Relaxed structures: Cs2SCl4Br2

Films of Cs2SCl4Br2 were cut with (100) or (101) faces. Each has the bulk's composition, and bare surfaces. Indices refer to the conventional cell of the ordered crystal (I4/mmm). The in-plane lattice was held at the bulk's, and all atoms relaxed.

Cs2SCl4Br2 (I4/mmm), relaxed in HSE06 (our DFT code):
{"group": "I4/mmm", "cell": {"a": 7.612, "c": 10.365}, "sites": [["Br", "4e", 0, 0, 0.2397], ["Cl", "8h", 0.2149, 0.2149, 0], ["Cs", "4d", 0, 0.5, 0.25], ["S", "2a", 0, 0, 0]]}

Cs2SCl4Br2 (I4/mmm), relaxed in r2SCAN+D3(BJ)+SOC (our DFT code):
{"group": "I4/mmm", "cell": {"a": 7.443, "c": 9.974}, "sites": [["Br", "4e", 0, 0, 0.2519], ["Cl", "8h", 0.2222, 0.2222, 0], ["Cs", "4d", 0, 0.5, 0.25], ["S", "2a", 0, 0, 0]]}

The (100) surface of Cs2SCl4Br2 (I4/mmm), 11.1 Å film, relaxed in HSE06 (our DFT code):
27
Lattice="7.6151 0 0 0 10.3578 0 0 0 23.6837" pbc="T T F"
Cl 2.219 5.179 6.385
Cl 5.396 5.179 6.385
S 3.808 5.179 7.915
Br 3.808 2.688 7.96
Br 3.808 7.669 7.96
Cs 0 2.772 8.236
Cs 0 7.586 8.236
Cl 2.113 5.179 9.675
Cl 5.502 5.179 9.675
Cl 1.632 0 10.198
Cl 5.983 0 10.198
S 0 0 11.842
Br 0 2.481 11.842
Cs 3.808 2.721 11.842
Cs 3.808 7.636 11.842
Br 0 7.877 11.842
Cl 1.632 0 13.486
Cl 5.983 0 13.486
Cl 2.113 5.179 14.009
Cl 5.502 5.179 14.009
Cs 0 2.772 15.448
Cs 0 7.586 15.448
Br 3.808 2.688 15.724
Br 3.808 7.669 15.724
S 3.808 5.179 15.768
Cl 2.219 5.179 17.299
Cl 5.396 5.179 17.299

The (100) surface of Cs2SCl4Br2 (I4/mmm), 11.1 Å film, relaxed in PBEsol (VASP):
27
Lattice="7.4005 0 0 0 9.9772 0 0 0 23.6837" pbc="T T F"
Cl 2.083 4.989 6.516
Cl 5.318 4.989 6.516
Br 3.7 2.495 8.112
S 3.7 4.989 8.072
Br 3.7 7.482 8.112
Cs 0 2.643 8.27
Cs 0 7.334 8.27
Cl 2.036 4.989 9.802
Cl 5.364 4.989 9.802
Cl 1.635 0 10.193
Cl 5.766 0 10.193
S 0 0 11.842
Br 0 2.486 11.842
Cs 3.7 2.554 11.842
Cs 3.7 7.424 11.842
Br 0 7.491 11.842
Cl 1.635 0 13.49
Cl 5.766 0 13.49
Cl 2.036 4.989 13.882
Cl 5.364 4.989 13.882
Cs 0 2.643 15.414
Cs 0 7.334 15.414
Br 3.7 2.495 15.572
S 3.7 4.989 15.611
Br 3.7 7.482 15.572
Cl 2.083 4.989 17.167
Cl 5.318 4.989 17.167

The (100) surface of Cs2SCl4Br2 (I4/mmm), 11.1 Å film, relaxed in r2SCAN (our DFT code):
27
Lattice="7.5242 0 0 0 10.1414 0 0 0 23.6837" pbc="T T F"
Cl 2.135 5.071 6.436
Cl 5.389 5.071 6.436
Br 3.762 2.551 8.043
S 3.762 5.071 7.998
Br 3.762 7.59 8.043
Cs 0 2.682 8.214
Cs 0 7.459 8.214
Cl 2.074 5.071 9.753
Cl 5.45 5.071 9.753
Cl 1.653 0 10.18
Cl 5.872 0 10.18
S 0 0 11.842
Br 0 2.509 11.842
Cs 3.762 2.607 11.842
Cs 3.762 7.534 11.842
Br 0 7.633 11.842
Cl 1.653 0 13.504
Cl 5.872 0 13.504
Cl 2.074 5.071 13.931
Cl 5.45 5.071 13.931
Cs 0 2.682 15.47
Cs 0 7.459 15.47
Br 3.762 2.551 15.641
Br 3.762 7.59 15.641
S 3.762 5.071 15.685
Cl 2.135 5.071 17.248
Cl 5.389 5.071 17.248

The (100) surface of Cs2SCl4Br2 (I4/mmm), 11.1 Å film, relaxed in r2SCAN+D3(BJ)+SOC (our DFT code):
27
Lattice="7.4375 0 0 0 9.9889 0 0 0 23.6837" pbc="T T F"
Cl 2.092 4.994 6.455
Cl 5.345 4.994 6.455
S 3.719 4.994 8.02
Br 3.719 2.474 8.064
Br 3.719 7.515 8.064
Cs 0 2.61 8.216
Cs 0 7.379 8.216
Cl 2.035 4.994 9.771
Cl 5.402 4.994 9.771
Cl 1.653 0 10.183
Cl 5.785 0 10.183
S 0 0 11.842
Br 0 2.507 11.842
Cs 3.719 2.568 11.842
Cs 3.719 7.421 11.842
Br 0 7.482 11.842
Cl 1.653 0 13.501
Cl 5.785 0 13.501
Cl 2.035 4.994 13.913
Cl 5.402 4.994 13.913
Cs 0 2.61 15.468
Cs 0 7.379 15.468
Br 3.719 2.474 15.62
Br 3.719 7.515 15.62
S 3.719 4.994 15.664
Cl 2.092 4.994 17.228
Cl 5.345 4.994 17.228

The (101) surface of Cs2SCl4Br2 (I4/mmm), 11.9 Å film, relaxed in HSE06 (our DFT code):
18
Lattice="7.4709 -0.0189 0 -3.5733 6.561 0 0 0 21.9191" pbc="T T F"
Br 1.831 3.341 6.36
Cs 7.268 0.102 6.567
Cl 3.54 0.432 6.573
Cl 5.203 3.223 6.573
S 3.534 2.327 7.842
Cl 1.832 1.418 9.186
Cl 3.523 4.256 9.186
Br 5.232 1.315 9.372
Cs -0.178 4.538 9.462
Cs 3.359 2.431 12.457
Br -2.051 5.654 12.547
Cl -0.342 2.713 12.733
Cl 1.349 5.551 12.733
S -0.352 4.642 14.078
Cl -2.022 3.745 15.346
Cl -0.359 6.537 15.346
Cs 6.958 0.287 15.352
Br 1.35 3.628 15.559

The (101) surface of Cs2SCl4Br2 (I4/mmm), 11.9 Å film, relaxed in PBEsol (VASP):
18
Lattice="7.2298 -0.0002 0 -3.442 6.3579 0 0 0 21.9191" pbc="T T F"
Br 1.743 3.269 6.456
Cs 7.058 0.102 6.637
Cl 3.455 0.341 6.669
Cl 5.133 3.157 6.669
S 3.448 2.253 7.945
Cl 1.752 1.349 9.283
Cl 3.435 4.175 9.283
Br 5.147 1.241 9.475
Cs -0.161 4.403 9.483
Cs 3.257 2.367 12.437
Br -2.052 5.53 12.444
Cl -0.34 2.595 12.636
Cl 1.344 5.421 12.636
S -0.352 4.517 13.974
Cl 3.083 0.071 15.25
Cs 6.71 0.31 15.282
Cl 5.193 3.613 15.25
Br 1.353 3.501 15.463

The (101) surface of Cs2SCl4Br2 (I4/mmm), 11.9 Å film, relaxed in r2SCAN (our DFT code):
18
Lattice="7.3498 0.0003 0 -3.4987 6.4636 0 0 0 21.9191" pbc="T T F"
Br 1.794 3.31 6.397
Cs 7.188 0.097 6.57
Cl 3.523 0.356 6.618
Cl 5.216 3.197 6.618
S 3.515 2.285 7.903
Cl 1.798 1.372 9.253
Cl 3.5 4.229 9.253
Br 5.229 1.264 9.448
Cs -0.156 4.472 9.464
Cs 3.304 2.411 12.455
Br -2.082 5.62 12.471
Cl -0.353 2.654 12.666
Cl 1.349 5.511 12.666
S -0.368 4.598 14.016
Cl 3.123 0.064 15.301
Cs 6.808 0.323 15.349
Cl 5.282 3.687 15.301
Br 1.353 3.573 15.522

The (101) surface of Cs2SCl4Br2 (I4/mmm), 11.9 Å film, relaxed in r2SCAN+D3(BJ)+SOC (our DFT code):
18
Lattice="7.2529 0.0076 0 -3.4462 6.3819 0 0 0 21.9191" pbc="T T F"
Br 1.765 3.277 6.424
Cs 7.111 0.092 6.571
Cl 3.492 0.324 6.648
Cl 5.184 3.164 6.648
S 3.484 2.253 7.934
Cl 1.768 1.342 9.279
Cl 3.468 4.196 9.279
Br 5.196 1.233 9.478
Cs -0.145 4.415 9.487
Cs 3.258 2.388 12.432
Br -2.083 5.57 12.441
Cl -0.355 2.607 12.64
Cl 1.345 5.461 12.64
S -0.371 4.55 13.985
Cl 3.067 0.097 15.271
Cs 6.701 0.336 15.348
Cl 5.182 3.646 15.271
Br 1.348 3.526 15.495
